Crystal record: In3Ga2AsBi4 (R3m)

This crystal was built from In3Ga2AsSb4 (R3m; itself made from InSb by substitution) by replacing Sb by Bi.

Structure relaxed by r2SCAN in our DFT code. Relaxed separately: PBEsol (our DFT code).

Computing times, on virtual CPUs of a shared AMD EPYC server
Method | k-points | One run
r2SCAN (our DFT code) | 6×6×6 | 94 s on 1 CPU
PBEsol (our DFT code) | 6×6×6 | 74 s on 1 CPU
r2SCAN+rVV10 (our DFT code) | 6×6×6 | 39 s on 2 CPUs
OFR2 (VASP) | 6×6×6 | not given
HSE06 (our DFT code) | 4×4×4 | 72 s on 4 CPUs
HISS (our DFT code) | 4×4×4 | 98 s on 4 CPUs
One run is the wall time to compute the 10-atom cell from scratch, at fixed geometry with those k-points, plus any analysis of its bands, orbitals and charges, which differs between methods.

For the thermal conductivity, force constants were fitted to randomly displaced supercells, with k-meshes of their own, for the phonons' Boltzmann equation with three-phonon, four-phonon and isotope scattering. The crystal is perfect, ordered and at its 0 K volume, and conduction and scattering by electrons are left out. With r2SCAN or PBEsol, half of about 90 measured crystals came within a fifth and nine in ten within a factor of 2, not counting the softest and most anharmonic, for which no value is given. Where a gap was too narrow for Born charges, long-range dipole forces are left out, which in tests changed a value by up to about 10%. A random alloy can conduct several times less than an ordered one, and tens of times less if its masses differ widely.

Property | Method and value
Formation energy (eV/atom) | r2SCAN gives −0.090, PBEsol gives 0.031
Volume per atom (Å³) | r2SCAN gives 33.85, PBEsol gives 33.40
Mean lattice thermal conductivity at 300 K (W/(m K)) | r2SCAN gives 3.6, PBEsol gives 1.8
Bulk modulus (GPa) | PBEsol gives 41

It has no band gap in r2SCAN.

At 0 K, r2SCAN finds no imaginary vibration at the zone centre.

data_In3Ga2AsBi4
_symmetry_space_group_name_H-M 'R3m'
_symmetry_Int_Tables_number 160
_cell_length_a 4.575
_cell_length_b 4.575
_cell_length_c 56.007
_cell_angle_alpha 90
_cell_angle_beta 90
_cell_angle_gamma 120
loop_
_atom_site_label
_atom_site_fract_x
_atom_site_fract_y
_atom_site_fract_z
Ga1 0 0 0.5951
Ga2 0 0 0.8033
As1 0 0 0.551
In1 0 0 0.9959
In2 0 0 0.2043
In3 0 0 0.401
Bi1 0 0 0.944
Bi2 0 0 0.1518
Bi3 0 0 0.7542
Bi4 0 0 0.3493